Orthorhombic V3RhB3 from first principles

The starting structure is that of Mo3CoB3 (Cmcm), with Mo replaced by V, and Co replaced by Rh.

VASP relaxed the atoms and the lattice in PBE, with PBE PAW potentials (B, V_pv, Rh_pv), a 520 eV cutoff, Gaussian smearing of 0.1 eV and 9×9×3 k-points along the computed cell's own vectors. The spins are collinear and spin–orbit coupling is left out, so no moment has an orbital part. An atom's moment is the part within a sphere round it, so the atoms' moments needn't add up to the cell's.

Computing times, on virtual CPUs of a shared server
Method | k-points | Work | Runs | Total CPU time
PBE (VASP) | 9×9×3 | 1 cell of 14 atoms, relaxed | 6 | 3.4 h
A total includes any relaxation, mostly from another method's geometry, and further runs for band edges, spin states, other properties or references, whose cells and meshes can differ.

The PBE formation energy is against the pure elements, each relaxed by the same method, and has no fitted corrections. In a test on known compounds, such values lay typically 0.05 eV per atom from measured enthalpies, and over 0.18 in one case of ten. It doesn't show whether the crystal is stable against other compounds.

The crystal is orthorhombic (Cmcm). Its 14-atom cell in JSON:
{"lattice_angstrom": [[1.5603, -4.1484, 0.0], [1.5603, 4.1484, 0.0], [0.0, 0.0, 10.8529]], "species": ["B", "B", "B", "B", "B", "B", "V", "V", "V", "V", "V", "V", "Rh", "Rh"], "fractional": [[0.0966, 0.9034, 0.3848], [0.9034, 0.0966, 0.6152], [0.0966, 0.9034, 0.1152], [0.9034, 0.0966, 0.8848], [0.2152, 0.7848, 0.25], [0.7848, 0.2152, 0.75], [0.7917, 0.2083, 0.3869], [0.2083, 0.7917, 0.6131], [0.7917, 0.2083, 0.1131], [0.2083, 0.7917, 0.8869], [0.5018, 0.4982, 0.25], [0.4982, 0.5018, 0.75], [0.5, 0.5, 0.5], [0.5, 0.5, 0.0]]}

Spin moments in μB, in the same order of atoms:
PBE: 0.00 0.00 0.00 0.00 0.00 0.00 0.00 0.00 0.00 0.00 0.00 0.00 0.00 0.00

Net spin moment of the 14-atom cell: PBE gives 0.00 μB
Formation energy: PBE gives −0.627 eV/atom
Volume: PBE gives 10.04 Å³ per atom

In PBE the state given has no atom with a moment of 0.1 μB or more, and no gap or one of under 0.1 eV. Its spins started with sizes of 2.5 μB on V. The crystal was first relaxed from a start with parallel spins, and two other patterns of signs were then tried at that geometry. Both ended with much the same moments as the first. An order that wasn't tried may lie lower. The relaxation kept the symmetry of the atoms and their starting spins. Any distortions of under 0.02 Å were then averaged out.